Relaxed structures: Pb3SnSe4

Films of Pb3SnSe4 with (110) faces were cut to different thicknesses. Each has the bulk's composition, and bare surfaces. Indices refer to the conventional cell of the ordered crystal (P4/mmm). On the cubic axes of the simpler crystal in which Sn and Pb aren't told apart, (110) is of the type {100}. The in-plane lattice was held at the bulk's, and all atoms relaxed.

Pb3SnSe4 (P4/mmm), relaxed in HSE06:
{"group": "P4/mmm", "cell": {"a": 4.335, "c": 12.303}, "sites": [["Pb", "1a", 0, 0, 0], ["Pb", "2h", 0.5, 0.5, 0.2516], ["Se", "1c", 0.5, 0.5, 0], ["Se", "1d", 0.5, 0.5, 0.5], ["Se", "2g", 0, 0, 0.2537], ["Sn", "1b", 0, 0, 0.5]]}

The (110) surface of Pb3SnSe4 (P4/mmm), 6.1 Å film, relaxed in HSE06:
16
Lattice="12.3029 0 0 0 6.13 0 0 0 16.028" pbc="T T F"
Se 0 0 6.598
Pb 3.078 0 6.615
Pb 9.225 0 6.615
Pb 0 3.065 6.627
Se 3.108 3.065 6.613
Se 9.194 3.065 6.613
Se 6.151 0 6.679
Sn 6.151 3.065 6.657
Se 6.151 3.065 9.349
Pb 0 0 9.401
Se 3.108 0 9.414
Sn 6.151 0 9.37
Se 9.194 0 9.414
Se 0 3.065 9.429
Pb 3.078 3.065 9.413
Pb 9.225 3.065 9.413

The (110) surface of Pb3SnSe4 (P4/mmm), 6.1 Å film, relaxed in PBEsol:
16
Lattice="12.1586 0 0 0 6.0545 0 0 0 16.028" pbc="T T F"
Se 0 0 6.567
Pb 3.04 0 6.642
Se 6.079 0 6.632
Pb 9.118 0 6.642
Se 3.075 3.027 6.579
Se 9.083 3.027 6.579
Pb 0 3.027 6.651
Sn 6.079 3.027 6.687
Sn 6.079 0 9.34
Pb 0 0 9.377
Se 3.075 0 9.449
Se 9.083 0 9.449
Pb 3.04 3.027 9.386
Se 6.079 3.027 9.396
Pb 9.118 3.027 9.386
Se 0 3.027 9.461

The (110) surface of Pb3SnSe4 (P4/mmm), 6.1 Å film, relaxed in r2SCAN:
16
Lattice="12.3133 0 0 0 6.136 0 0 0 16.028" pbc="T T F"
Se 0 0 6.607
Pb 3.081 0 6.6
Pb 9.233 0 6.6
Pb 0 3.068 6.615
Se 3.111 3.068 6.625
Sn 6.157 3.068 6.64
Se 9.202 3.068 6.625
Se 6.157 0 6.694
Se 6.157 3.068 9.334
Pb 0 0 9.413
Se 3.111 0 9.403
Sn 6.157 0 9.388
Se 9.202 0 9.403
Se 0 3.068 9.421
Pb 3.081 3.068 9.428
Pb 9.233 3.068 9.428

The (110) surface of Pb3SnSe4 (P4/mmm), 9.1 Å film, relaxed in HSE06:
24
Lattice="12.3029 0 0 0 6.13 0 0 0 19.0559" pbc="T T F"
Se 0 0 6.504
Se 3.121 3.065 6.509
Se 9.182 3.065 6.509
Pb 3.094 0 6.569
Se 6.151 0 6.585
Pb 9.209 0 6.569
Pb 0 3.065 6.572
Sn 6.151 3.065 6.646
Pb 0 0 9.528
Se 3.109 0 9.528
Sn 6.151 0 9.528
Se 9.194 0 9.528
Se 0 3.065 9.528
Pb 3.075 3.065 9.528
Se 6.151 3.065 9.528
Pb 9.227 3.065 9.528
Sn 6.151 3.065 12.41
Pb 3.094 0 12.486
Se 6.151 0 12.47
Pb 9.209 0 12.486
Pb 0 3.065 12.484
Se 3.121 3.065 12.547
Se 9.182 3.065 12.547
Se 0 0 12.552

The (110) surface of Pb3SnSe4 (P4/mmm), 9.1 Å film, relaxed in PBEsol:
24
Lattice="12.1586 0 0 0 6.0545 0 0 0 19.0559" pbc="T T F"
Se 0 0 6.528
Se 3.085 3.027 6.53
Se 9.074 3.027 6.53
Pb 3.054 0 6.59
Se 6.079 0 6.61
Pb 9.105 0 6.59
Pb 0 3.027 6.593
Sn 6.079 3.027 6.666
Pb 0 0 9.528
Se 3.076 0 9.528
Sn 6.079 0 9.528
Se 9.083 0 9.528
Se 0 3.027 9.528
Pb 3.039 3.027 9.528
Se 6.079 3.027 9.528
Pb 9.12 3.027 9.528
Se 6.079 0 12.446
Sn 6.079 3.027 12.39
Se 0 0 12.528
Pb 3.054 0 12.466
Pb 9.105 0 12.466
Pb 0 3.027 12.463
Se 3.085 3.027 12.526
Se 9.074 3.027 12.526

The (110) surface of Pb3SnSe4 (P4/mmm), 9.1 Å film, relaxed in r2SCAN:
24
Lattice="12.3133 0 0 0 6.136 0 0 0 19.0559" pbc="T T F"
Se 0 0 6.506
Se 3.124 3.068 6.511
Se 9.189 3.068 6.511
Pb 3.096 0 6.563
Se 6.157 0 6.592
Pb 9.217 0 6.563
Pb 0 3.068 6.566
Sn 6.157 3.068 6.641
Pb 0 0 9.528
Se 3.113 0 9.528
Sn 6.157 0 9.528
Se 9.2 0 9.528
Se 0 3.068 9.528
Pb 3.077 3.068 9.528
Se 6.157 3.068 9.528
Pb 9.236 3.068 9.528
Sn 6.157 3.068 12.415
Se 0 0 12.55
Pb 3.096 0 12.493
Se 6.157 0 12.464
Pb 9.217 0 12.493
Pb 0 3.068 12.49
Se 3.124 3.068 12.545
Se 9.189 3.068 12.545

The (110) surface of Pb3SnSe4 (P4/mmm), 12.1 Å film, relaxed in HSE06:
32
Lattice="12.3029 0 0 0 6.13 0 0 0 22.0839" pbc="T T F"
Se 0 0 6.456
Pb 3.065 0 6.498
Se 6.151 0 6.533
Pb 9.238 0 6.498
Pb 0 3.065 6.513
Se 3.106 3.065 6.462
Sn 6.151 3.065 6.531
Se 9.197 3.065 6.462
Pb 0 0 9.33
Se 3.107 0 9.342
Sn 6.151 0 9.253
Se 9.196 0 9.342
Pb 3.09 3.065 9.326
Se 6.151 3.065 9.255
Pb 9.212 3.065 9.326
Se 0 3.065 9.361
Se 0 0 12.723
Se 3.107 3.065 12.742
Se 9.196 3.065 12.742
Pb 3.09 0 12.758
Se 6.151 0 12.829
Pb 9.212 0 12.758
Pb 0 3.065 12.754
Sn 6.151 3.065 12.831
Pb 0 0 15.571
Se 3.106 0 15.622
Sn 6.151 0 15.553
Se 9.197 0 15.622
Se 0 3.065 15.628
Pb 3.065 3.065 15.586
Se 6.151 3.065 15.551
Pb 9.238 3.065 15.586

The (110) surface of Pb3SnSe4 (P4/mmm), 12.1 Å film, relaxed in PBEsol:
32
Lattice="12.1586 0 0 0 6.0545 0 0 0 22.0839" pbc="T T F"
Se 0 0 6.502
Se 3.077 3.027 6.512
Se 9.082 3.027 6.512
Pb 3.037 0 6.587
Se 6.079 0 6.603
Pb 9.122 0 6.587
Pb 0 3.027 6.595
Sn 6.079 3.027 6.666
Pb 0 0 9.399
Se 3.074 0 9.449
Sn 6.079 0 9.369
Se 9.084 0 9.449
Pb 3.048 3.027 9.403
Se 6.079 3.027 9.43
Pb 9.111 3.027 9.403
Se 0 3.027 9.459
Se 0 0 12.625
Se 3.074 3.027 12.635
Se 9.084 3.027 12.635
Pb 3.048 0 12.681
Se 6.079 0 12.654
Pb 9.111 0 12.681
Pb 0 3.027 12.685
Sn 6.079 3.027 12.715
Sn 6.079 0 15.418
Pb 0 0 15.489
Pb 3.037 3.027 15.497
Se 6.079 3.027 15.481
Pb 9.122 3.027 15.497
Se 3.077 0 15.572
Se 9.082 0 15.572
Se 0 3.027 15.581

The (110) surface of Pb3SnSe4 (P4/mmm), 12.1 Å film, relaxed in r2SCAN:
32
Lattice="12.3133 0 0 0 6.136 0 0 0 22.0839" pbc="T T F"
Se 0 0 6.461
Pb 3.066 0 6.494
Se 6.157 0 6.546
Pb 9.247 0 6.494
Pb 0 3.068 6.516
Se 3.108 3.068 6.474
Sn 6.157 3.068 6.525
Se 9.205 3.068 6.474
Pb 0 0 9.346
Se 3.11 0 9.349
Sn 6.157 0 9.269
Se 9.203 0 9.349
Pb 3.095 3.068 9.35
Se 6.157 3.068 9.255
Pb 9.218 3.068 9.35
Se 0 3.068 9.374
Se 0 0 12.71
Pb 3.095 0 12.734
Pb 9.218 0 12.734
Pb 0 3.068 12.738
Se 3.11 3.068 12.735
Se 9.203 3.068 12.735
Se 6.157 0 12.828
Sn 6.157 3.068 12.815
Se 6.157 3.068 15.538
Pb 0 0 15.568
Se 3.108 0 15.61
Sn 6.157 0 15.559
Se 9.205 0 15.61
Se 0 3.068 15.623
Pb 3.066 3.068 15.59
Pb 9.247 3.068 15.59

The (110) surface of Pb3SnSe4 (P4/mmm), 15.1 Å film, relaxed in HSE06:
40
Lattice="12.3029 0 0 0 6.13 0 0 0 25.1118" pbc="T T F"
Se 0 0 6.452
Pb 3.081 0 6.515
Pb 9.222 0 6.515
Pb 0 3.065 6.52
Se 3.117 3.065 6.461
Se 9.186 3.065 6.461
Se 6.151 0 6.566
Sn 6.151 3.065 6.616
Pb 0 0 9.397
Se 3.108 0 9.413
Sn 6.151 0 9.382
Se 9.195 0 9.413
Se 0 3.065 9.418
Pb 3.08 3.065 9.394
Se 6.151 3.065 9.424
Pb 9.223 3.065 9.394
Se 0 0 12.556
Pb 3.11 0 12.556
Se 6.151 0 12.556
Pb 9.192 0 12.556
Pb 0 3.065 12.556
Se 3.123 3.065 12.556
Sn 6.151 3.065 12.556
Se 9.18 3.065 12.556
Pb 0 0 15.715
Se 3.108 0 15.698
Sn 6.151 0 15.73
Se 9.195 0 15.698
Se 0 3.065 15.693
Pb 3.08 3.065 15.718
Se 6.151 3.065 15.688
Pb 9.223 3.065 15.718
Se 6.151 0 18.546
Sn 6.151 3.065 18.496
Pb 3.081 0 18.597
Pb 9.222 0 18.597
Pb 0 3.065 18.592
Se 0 0 18.66
Se 3.117 3.065 18.651
Se 9.186 3.065 18.651

The (110) surface of Pb3SnSe4 (P4/mmm), 15.1 Å film, relaxed in PBEsol:
40
Lattice="12.1586 0 0 0 6.0545 0 0 0 25.1118" pbc="T T F"
Se 0 0 6.503
Se 3.084 3.027 6.509
Se 9.074 3.027 6.509
Pb 3.048 0 6.579
Se 6.079 0 6.628
Pb 9.11 0 6.579
Pb 0 3.027 6.582
Sn 6.079 3.027 6.691
Pb 0 0 9.442
Pb 3.042 3.027 9.444
Pb 9.116 3.027 9.444
Se 3.075 0 9.472
Sn 6.079 0 9.461
Se 9.084 0 9.472
Se 0 3.027 9.475
Se 6.079 3.027 9.506
Se 0 0 12.556
Pb 3.06 0 12.556
Se 6.079 0 12.556
Pb 9.099 0 12.556
Pb 0 3.027 12.556
Se 3.083 3.027 12.556
Sn 6.079 3.027 12.556
Se 9.075 3.027 12.556
Se 3.075 0 15.64
Se 9.084 0 15.64
Se 0 3.027 15.637
Se 6.079 3.027 15.606
Pb 0 0 15.67
Sn 6.079 0 15.65
Pb 3.042 3.027 15.668
Pb 9.116 3.027 15.668
Sn 6.079 3.027 18.421
Pb 3.048 0 18.533
Se 6.079 0 18.484
Pb 9.11 0 18.533
Pb 0 3.027 18.53
Se 0 0 18.609
Se 3.084 3.027 18.602
Se 9.074 3.027 18.602

The (110) surface of Pb3SnSe4 (P4/mmm), 15.1 Å film, relaxed in r2SCAN:
40
Lattice="12.3133 0 0 0 6.136 0 0 0 25.1118" pbc="T T F"
Se 0 0 6.452
Pb 3.084 0 6.506
Pb 9.23 0 6.506
Pb 0 3.068 6.511
Se 3.12 3.068 6.46
Se 9.193 3.068 6.46
Se 6.157 0 6.571
Sn 6.157 3.068 6.607
Pb 0 0 9.4
Se 3.112 0 9.414
Sn 6.157 0 9.387
Se 9.202 0 9.414
Se 0 3.068 9.419
Pb 3.082 3.068 9.397
Se 6.157 3.068 9.422
Pb 9.231 3.068 9.397
Se 0 0 12.556
Pb 3.112 0 12.556
Se 6.157 0 12.556
Pb 9.201 0 12.556
Pb 0 3.068 12.556
Se 3.126 3.068 12.556
Sn 6.157 3.068 12.556
Se 9.187 3.068 12.556
Pb 0 0 15.712
Se 3.112 0 15.698
Sn 6.157 0 15.725
Se 9.202 0 15.698
Se 0 3.068 15.693
Pb 3.082 3.068 15.715
Se 6.157 3.068 15.69
Pb 9.231 3.068 15.715
Se 6.157 0 18.541
Sn 6.157 3.068 18.505
Pb 3.084 0 18.606
Pb 9.23 0 18.606
Pb 0 3.068 18.601
Se 0 0 18.66
Se 3.12 3.068 18.652
Se 9.193 3.068 18.652
